Relaxed structures: ZrTe5

Shear strain was applied to ZrTe5 between [001] and [010]. The strain is the decrease of the right angle between them, in hundredths of a radian. Only the atoms relaxed in the strained cells.

ZrTe5 (Cmcm), +0.75% shear strain between [001] and [010], relaxed in r2SCAN+D3(BJ) (VASP):
{"group": "C2/m", "cell": {"a": 14.745, "b": 4.016, "c": 13.675, "beta": 90.43}, "sites": [["Te", "4i", 0.0674, 0.5, 0.1479], ["Te", "4i", 0.0676, 0.5, 0.3495], ["Te", "4i", 0.1672, 0, 0.7493], ["Te", "4i", 0.2113, 0.5, 0.5648], ["Te", "4i", 0.2114, 0.5, 0.9345], ["Zr", "4i", 0.1818, 0, 0.2495]]}

ZrTe5 (Cmcm), +0.75% shear strain between [001] and [010], relaxed in rev-vdW-DF2 (VASP):
{"group": "C2/m", "cell": {"a": 14.61, "b": 4.007, "c": 13.72, "beta": 90.43}, "sites": [["Te", "4i", 0.0694, 0.5, 0.1465], ["Te", "4i", 0.0695, 0.5, 0.3507], ["Te", "4i", 0.1626, 0, 0.7493], ["Te", "4i", 0.2087, 0.5, 0.5649], ["Te", "4i", 0.2087, 0.5, 0.9344], ["Zr", "4i", 0.1839, 0, 0.2495]]}

ZrTe5 (Cmcm), +0.75% shear strain between [001] and [010], relaxed in SCAN+rVV10 (VASP):
{"group": "C2/m", "cell": {"a": 14.822, "b": 4.018, "c": 13.554, "beta": 90.43}, "sites": [["Te", "4i", 0.0676, 0.5, 0.1465], ["Te", "4i", 0.0678, 0.5, 0.3508], ["Te", "4i", 0.1694, 0, 0.7493], ["Te", "4i", 0.2113, 0.5, 0.5661], ["Te", "4i", 0.2114, 0.5, 0.9333], ["Zr", "4i", 0.1803, 0, 0.2494]]}

ZrTe5 (Cmcm), +1.5% shear strain between [001] and [010], relaxed in r2SCAN+D3(BJ) (VASP):
{"group": "C2/m", "cell": {"a": 14.746, "b": 4.016, "c": 13.675, "beta": 90.86}, "sites": [["Te", "4i", 0.0675, 0.5, 0.1466], ["Te", "4i", 0.0678, 0.5, 0.3482], ["Te", "4i", 0.167, 0, 0.7486], ["Te", "4i", 0.2111, 0.5, 0.5645], ["Te", "4i", 0.2113, 0.5, 0.9342], ["Zr", "4i", 0.182, 0, 0.249]]}

ZrTe5 (Cmcm), +1.5% shear strain between [001] and [010], relaxed in rev-vdW-DF2 (VASP):
{"group": "C2/m", "cell": {"a": 14.61, "b": 4.007, "c": 13.72, "beta": 90.86}, "sites": [["Te", "4i", 0.0694, 0.5, 0.1452], ["Te", "4i", 0.0696, 0.5, 0.3494], ["Te", "4i", 0.1626, 0, 0.7486], ["Te", "4i", 0.2086, 0.5, 0.5646], ["Te", "4i", 0.2088, 0.5, 0.9341], ["Zr", "4i", 0.1839, 0, 0.249]]}

ZrTe5 (Cmcm), +1.5% shear strain between [001] and [010], relaxed in SCAN+rVV10 (VASP):
{"group": "C2/m", "cell": {"a": 14.822, "b": 4.018, "c": 13.554, "beta": 90.86}, "sites": [["Te", "4i", 0.0675, 0.5, 0.145], ["Te", "4i", 0.0679, 0.5, 0.3494], ["Te", "4i", 0.1694, 0, 0.7487], ["Te", "4i", 0.2112, 0.5, 0.5658], ["Te", "4i", 0.2114, 0.5, 0.933], ["Zr", "4i", 0.1804, 0, 0.2488]]}

ZrTe5 (Cmcm), +2.25% shear strain between [001] and [010], relaxed in r2SCAN+D3(BJ) (VASP):
{"group": "C2/m", "cell": {"a": 14.746, "b": 4.016, "c": 13.676, "beta": 91.29}, "sites": [["Te", "4i", 0.0674, 0.5, 0.1451], ["Te", "4i", 0.0678, 0.5, 0.3467], ["Te", "4i", 0.1671, 0, 0.748], ["Te", "4i", 0.2111, 0.5, 0.5642], ["Te", "4i", 0.2114, 0.5, 0.9339], ["Zr", "4i", 0.182, 0, 0.2484]]}

ZrTe5 (Cmcm), +2.25% shear strain between [001] and [010], relaxed in rev-vdW-DF2 (VASP):
{"group": "C2/m", "cell": {"a": 14.611, "b": 4.007, "c": 13.721, "beta": 91.29}, "sites": [["Te", "4i", 0.0694, 0.5, 0.1439], ["Te", "4i", 0.0697, 0.5, 0.3479], ["Te", "4i", 0.1625, 0, 0.748], ["Te", "4i", 0.2085, 0.5, 0.5642], ["Te", "4i", 0.2087, 0.5, 0.9337], ["Zr", "4i", 0.1841, 0, 0.2484]]}

ZrTe5 (Cmcm), +2.25% shear strain between [001] and [010], relaxed in SCAN+rVV10 (VASP):
{"group": "C2/m", "cell": {"a": 14.822, "b": 4.018, "c": 13.554, "beta": 91.29}, "sites": [["Te", "4i", 0.0676, 0.5, 0.1435], ["Te", "4i", 0.068, 0.5, 0.3478], ["Te", "4i", 0.1694, 0, 0.7481], ["Te", "4i", 0.2112, 0.5, 0.5654], ["Te", "4i", 0.2114, 0.5, 0.9327], ["Zr", "4i", 0.1804, 0, 0.2482]]}
